Relaxed structures: Nb9Fe2Ru

Biaxial strain was applied to Nb9Fe2Ru in the (001) plane. Positive strain is tensile. Indices refer to the conventional cell of the ordered crystal (C2/m). On the tetragonal axes of the simpler crystal in which Ru and Fe aren't told apart, (001) is of the type {111}. The atoms and the rest of the lattice relaxed, so that the only stress is the imposed one.

Nb9Fe2Ru (C2/m), relaxed in r2SCAN:
{"group": "C2/m", "cell": {"a": 9.036, "b": 6.374, "c": 7.122, "beta": 108.42}, "sites": [["Fe", "4i", 0.166, 0, 0.6657], ["Nb", "2a", 0, 0, 0], ["Nb", "4e", 0.25, 0.25, 0], ["Nb", "4i", 0.1672, 0.5, 0.6653], ["Nb", "8j", 0.0833, 0.2476, 0.3363], ["Ru", "2b", 0, 0.5, 0]]}

Nb9Fe2Ru (C2/m), relaxed in r2SCAN+SOC:
{"group": "C2/m", "cell": {"a": 9.037, "b": 6.374, "c": 7.123, "beta": 108.41}, "sites": [["Fe", "4i", 0.166, 0, 0.6657], ["Nb", "2a", 0, 0, 0], ["Nb", "4e", 0.25, 0.25, 0], ["Nb", "4i", 0.1672, 0.5, 0.6653], ["Nb", "8j", 0.0833, 0.2476, 0.3363], ["Ru", "2b", 0, 0.5, 0]]}

Nb9Fe2Ru (C2/m), relaxed in HSE06:
{"group": "C2/m", "cell": {"a": 8.999, "b": 6.36, "c": 7.107, "beta": 108.52}, "sites": [["Fe", "4i", 0.1658, 0, 0.666], ["Nb", "2a", 0, 0, 0], ["Nb", "4e", 0.25, 0.25, 0], ["Nb", "4i", 0.1671, 0.5, 0.6651], ["Nb", "8j", 0.0833, 0.2475, 0.3361], ["Ru", "2b", 0, 0.5, 0]]}

Nb9Fe2Ru (C2/m), -1% biaxial strain in the (001) plane, relaxed in r2SCAN:
{"group": "C2/m", "cell": {"a": 8.945, "b": 6.31, "c": 7.179, "beta": 108.03}, "sites": [["Fe", "4i", 0.1661, 0, 0.6657], ["Nb", "2a", 0, 0, 0], ["Nb", "4e", 0.25, 0.25, 0], ["Nb", "4i", 0.1671, 0.5, 0.6653], ["Nb", "8j", 0.0833, 0.2477, 0.3362], ["Ru", "2b", 0, 0.5, 0]]}

Nb9Fe2Ru (C2/m), -1% biaxial strain in the (001) plane, relaxed in PBEsol:
{"group": "C2/m", "cell": {"a": 8.879, "b": 6.254, "c": 7.123, "beta": 107.9}, "sites": [["Fe", "4i", 0.1667, 0, 0.6661], ["Nb", "2a", 0, 0, 0], ["Nb", "4e", 0.25, 0.25, 0], ["Nb", "4i", 0.1671, 0.5, 0.6654], ["Nb", "8j", 0.0833, 0.2477, 0.3363], ["Ru", "2b", 0, 0.5, 0]]}

Nb9Fe2Ru (C2/m), -1% biaxial strain in the (001) plane, relaxed in r2SCAN+SOC:
{"group": "C2/m", "cell": {"a": 8.946, "b": 6.31, "c": 7.18, "beta": 108.03}, "sites": [["Fe", "4i", 0.1661, 0, 0.6657], ["Nb", "2a", 0, 0, 0], ["Nb", "4e", 0.25, 0.25, 0], ["Nb", "4i", 0.1671, 0.5, 0.6653], ["Nb", "8j", 0.0833, 0.2477, 0.3362], ["Ru", "2b", 0, 0.5, 0]]}

Nb9Fe2Ru (C2/m), -1% biaxial strain in the (001) plane, relaxed in HSE06:
{"group": "C2/m", "cell": {"a": 8.91, "b": 6.296, "c": 7.156, "beta": 108.17}, "sites": [["Fe", "4i", 0.1659, 0, 0.6658], ["Nb", "2a", 0, 0, 0], ["Nb", "4e", 0.25, 0.25, 0], ["Nb", "4i", 0.1671, 0.5, 0.6651], ["Nb", "8j", 0.0833, 0.2475, 0.3361], ["Ru", "2b", 0, 0.5, 0]]}

Nb9Fe2Ru (C2/m), +1% biaxial strain in the (001) plane, relaxed in r2SCAN:
{"group": "C2/m", "cell": {"a": 9.126, "b": 6.437, "c": 7.066, "beta": 108.78}, "sites": [["Fe", "4i", 0.166, 0, 0.6658], ["Nb", "2a", 0, 0, 0], ["Nb", "4e", 0.25, 0.25, 0], ["Nb", "4i", 0.1672, 0.5, 0.6654], ["Nb", "8j", 0.0834, 0.2474, 0.3364], ["Ru", "2b", 0, 0.5, 0]]}

Nb9Fe2Ru (C2/m), +1% biaxial strain in the (001) plane, relaxed in PBEsol:
{"group": "C2/m", "cell": {"a": 9.059, "b": 6.381, "c": 7.006, "beta": 108.67}, "sites": [["Fe", "4i", 0.1667, 0, 0.6662], ["Nb", "2a", 0, 0, 0], ["Nb", "4e", 0.25, 0.25, 0], ["Nb", "4i", 0.1672, 0.5, 0.6655], ["Nb", "8j", 0.0834, 0.2474, 0.3365], ["Ru", "2b", 0, 0.5, 0]]}

Nb9Fe2Ru (C2/m), +1% biaxial strain in the (001) plane, relaxed in r2SCAN+SOC:
{"group": "C2/m", "cell": {"a": 9.127, "b": 6.438, "c": 7.067, "beta": 108.78}, "sites": [["Fe", "4i", 0.166, 0, 0.6658], ["Nb", "2a", 0, 0, 0], ["Nb", "4e", 0.25, 0.25, 0], ["Nb", "4i", 0.1672, 0.5, 0.6654], ["Nb", "8j", 0.0834, 0.2474, 0.3364], ["Ru", "2b", 0, 0.5, 0]]}

Nb9Fe2Ru (C2/m), +1% biaxial strain in the (001) plane, relaxed in HSE06:
{"group": "C2/m", "cell": {"a": 9.09, "b": 6.423, "c": 7.057, "beta": 108.87}, "sites": [["Fe", "4i", 0.1658, 0, 0.666], ["Nb", "2a", 0, 0, 0], ["Nb", "4e", 0.25, 0.25, 0], ["Nb", "4i", 0.1672, 0.5, 0.6652], ["Nb", "8j", 0.0833, 0.2474, 0.336], ["Ru", "2b", 0, 0.5, 0]]}

Nb9Fe2Ru (C2/m), +2% biaxial strain in the (001) plane, relaxed in r2SCAN:
{"group": "C2/m", "cell": {"a": 9.217, "b": 6.501, "c": 7.009, "beta": 109.15}, "sites": [["Fe", "4i", 0.166, 0, 0.6659], ["Nb", "2a", 0, 0, 0], ["Nb", "4e", 0.25, 0.25, 0], ["Nb", "4i", 0.1673, 0.5, 0.6654], ["Nb", "8j", 0.0834, 0.2473, 0.3365], ["Ru", "2b", 0, 0.5, 0]]}

Nb9Fe2Ru (C2/m), +2% biaxial strain in the (001) plane, relaxed in PBEsol:
{"group": "C2/m", "cell": {"a": 9.148, "b": 6.444, "c": 6.948, "beta": 109.04}, "sites": [["Fe", "4i", 0.1668, 0, 0.6663], ["Nb", "2a", 0, 0, 0], ["Nb", "4e", 0.25, 0.25, 0], ["Nb", "4i", 0.1672, 0.5, 0.6656], ["Nb", "8j", 0.0834, 0.2473, 0.3366], ["Ru", "2b", 0, 0.5, 0]]}

Nb9Fe2Ru (C2/m), +2% biaxial strain in the (001) plane, relaxed in r2SCAN+SOC:
{"group": "C2/m", "cell": {"a": 9.217, "b": 6.502, "c": 7.01, "beta": 109.14}, "sites": [["Fe", "4i", 0.166, 0, 0.6659], ["Nb", "2a", 0, 0, 0], ["Nb", "4e", 0.25, 0.25, 0], ["Nb", "4i", 0.1673, 0.5, 0.6654], ["Nb", "8j", 0.0834, 0.2473, 0.3365], ["Ru", "2b", 0, 0.5, 0]]}

Nb9Fe2Ru (C2/m), +2% biaxial strain in the (001) plane, relaxed in HSE06:
{"group": "C2/m", "cell": {"a": 9.18, "b": 6.487, "c": 7.006, "beta": 109.2}, "sites": [["Fe", "4i", 0.1657, 0, 0.666], ["Nb", "2a", 0, 0, 0], ["Nb", "4e", 0.25, 0.25, 0], ["Nb", "4i", 0.1672, 0.5, 0.6652], ["Nb", "8j", 0.0833, 0.2474, 0.336], ["Ru", "2b", 0, 0.5, 0]]}

Nb9Fe2Ru (C2/m), +2% biaxial strain in the (001) plane, other dimensions held, relaxed in r2SCAN:
{"group": "C2/m", "cell": {"a": 9.216, "b": 6.501, "c": 7.137, "beta": 108.76}, "sites": [["Fe", "4i", 0.1658, 0, 0.6655], ["Nb", "2a", 0, 0, 0], ["Nb", "4e", 0.25, 0.25, 0], ["Nb", "4i", 0.1672, 0.5, 0.6653], ["Nb", "8j", 0.0833, 0.2476, 0.3362], ["Ru", "2b", 0, 0.5, 0]]}

Nb9Fe2Ru (C2/m), +2% biaxial strain in the (001) plane, other dimensions held, relaxed in PBEsol:
{"group": "C2/m", "cell": {"a": 9.148, "b": 6.444, "c": 7.079, "beta": 108.64}, "sites": [["Fe", "4i", 0.1665, 0, 0.6659], ["Nb", "2a", 0, 0, 0], ["Nb", "4e", 0.25, 0.25, 0], ["Nb", "4i", 0.1672, 0.5, 0.6655], ["Nb", "8j", 0.0833, 0.2476, 0.3362], ["Ru", "2b", 0, 0.5, 0]]}

Nb9Fe2Ru (C2/m), +2% biaxial strain in the (001) plane, other dimensions held, relaxed in r2SCAN+SOC:
{"group": "C2/m", "cell": {"a": 9.217, "b": 6.502, "c": 7.138, "beta": 108.75}, "sites": [["Fe", "4i", 0.1658, 0, 0.6655], ["Nb", "2a", 0, 0, 0], ["Nb", "4e", 0.25, 0.25, 0], ["Nb", "4i", 0.1672, 0.5, 0.6654], ["Nb", "8j", 0.0833, 0.2476, 0.3362], ["Ru", "2b", 0, 0.5, 0]]}

Nb9Fe2Ru (C2/m), +2% biaxial strain in the (001) plane, other dimensions held, relaxed in HSE06:
{"group": "C2/m", "cell": {"a": 9.18, "b": 6.487, "c": 7.12, "beta": 108.87}, "sites": [["Fe", "4i", 0.1656, 0, 0.6658], ["Nb", "2a", 0, 0, 0], ["Nb", "4e", 0.25, 0.25, 0], ["Nb", "4i", 0.1672, 0.5, 0.6651], ["Nb", "8j", 0.0832, 0.2475, 0.3358], ["Ru", "2b", 0, 0.5, 0]]}
